Relaxed structures: MgMnS3

In MgMnS3, one Mn atom in 6 was replaced by V or Cr. All runs used one cell of 30 atoms, in which the atoms and the lattice relaxed.

MgMnS3 (R-3), spin-polarized, relaxed in PBEsol (Quantum ESPRESSO):
{"group": "R-3", "cell": {"a": 6.058, "c": 16.575}, "sites": [["Mg", "6c", 0, 0, 0.1424], ["Mn", "6c", 0, 0, 0.3384], ["S", "18f", 0.0106, 0.63, 0.9221]]}

V substituting for Mn in MgMnS3 (R-3), 1 in 6, spin-polarized, relaxed in PBEsol (Quantum ESPRESSO):
30
Lattice="-6.0665 0 0 -3.0332 -5.2537 0 0 0 16.5994" pbc="T T T"
Mn -3.033 -1.751 0.092
S -6.813 -5.198 1.302
S -4.225 -3.302 1.302
S -7.161 -2.008 1.302
Mg 0 0 2.353
Mg -6.066 -3.502 3.185
S -2.283 -3.557 4.23
S -4.972 -1.498 4.23
S -1.845 -0.199 4.23
Mn -3.033 -1.751 5.45
Mn 0 0 5.603
S -3.797 -3.452 6.809
S -1.178 -1.563 6.809
S -4.124 -0.239 6.809
Mg -6.066 -3.502 7.908
Mg -3.033 -1.751 8.664
S -4.989 -5.018 9.747
S -7.918 -3.678 9.747
S -5.293 -1.811 9.747
V 0 0 11.029
Mn -6.066 -3.502 11.127
S -7.194 -5.089 12.361
S -4.129 -3.685 12.361
S -6.877 -1.733 12.361
Mg -3.033 -1.751 13.518
Mg 0 0 14.2
S -1.954 -3.283 15.33
S -4.9 -1.92 15.33
S -2.246 -0.05 15.33
Mn -6.066 -3.502 16.523

Cr substituting for Mn in MgMnS3 (R-3), 1 in 6, spin-polarized, relaxed in PBEsol (Quantum ESPRESSO):
30
Lattice="-6.0712 0 0 -3.0356 -5.2578 0 0 0 16.517" pbc="T T T"
Mn -3.036 -1.753 0.082
S -6.822 -5.206 1.295
S -4.223 -3.305 1.295
S -7.169 -2.004 1.295
Mg 0 0 2.34
Mg -6.071 -3.505 3.167
S -2.283 -3.557 4.211
S -4.974 -1.502 4.211
S -1.849 -0.199 4.211
Mn -3.036 -1.753 5.43
Mn 0 0 5.578
S -3.799 -3.456 6.782
S -1.178 -1.562 6.782
S -4.129 -0.239 6.782
Mg -6.071 -3.505 7.879
Mg -3.036 -1.753 8.654
S -4.986 -5.017 9.707
S -7.923 -3.689 9.707
S -5.304 -1.81 9.707
Cr 0 0 10.953
Mn -6.071 -3.505 11.077
S -7.226 -5.076 12.303
S -4.134 -3.72 12.303
S -6.854 -1.72 12.303
Mg -3.036 -1.753 13.39
Mg 0 0 14.136
S -1.948 -3.275 15.247
S -4.898 -1.933 15.247
S -2.261 -0.049 15.247
Mn -6.071 -3.505 16.44
